Crystal record: LaYNi2O6 (P4/mmm)

This crystal was modelled from LaYTi2O6 (P4/mmm; itself made from LaTiO3 by substitution) by replacing Ti by Ni.

Method
We optimised the atoms and lattice with plane-wave PBE in VASP, keeping the symmetry. For comparison we relaxed it with the machine-learned potential SevenNet-0.

Computing times, on virtual CPUs of a shared server
Method | k-points | One run
PBE (VASP) | 8×8×4 | 2 min on 2 CPUs
TPSS (VASP) | 8×8×4 | 5.1 min on 4 CPUs
SevenNet-0 | n/a | under 1 s on 1 CPU
One run is the wall time to compute the 10-atom cell from scratch, at fixed geometry with those k-points, plus any analysis of its bands, orbitals and charges, which differs between methods.

A machine-learned potential finds that this structure, once disturbed, distorts and gains at least 119 meV per atom. The density of states is a broadened average over interpolated bands, and can be 20% or more from the value at the Fermi level itself. The properties listed below are for a state with no moment on Ni.

Structure
The crystal is tetragonal (P4/mmm). Its primitive cell in POSCAR format:
LaYNi2O6
1.0
3.7885 0 0
0 3.7885 0
0 0 7.573
O Ni Y La
6 2 1 1
Direct
0 0.5 0.2386
0.5 0 0.2386
0.5 0.5 0
0 0.5 0.7614
0.5 0 0.7614
0.5 0.5 0.5
0.5 0.5 0.2475
0.5 0.5 0.7525
0 0 0
0 0 0.5

Stability
At 0 K, SevenNet-0 finds it unstable, with imaginary vibration at the zone centre (down to 132i cm⁻¹).

Properties
Property | Method and value
Formation energy (eV/atom) | PBE gives −2.085
Volume per atom (Å³) | PBE gives 10.87, SevenNet-0 gives 11.08
Bulk modulus (GPa) | SevenNet-0 gives 161
Density of states at E_F (states/eV per atom) | PBE gives 0.24

It has no band gap in PBE, and the states at the Fermi level are mainly Ni d and O p.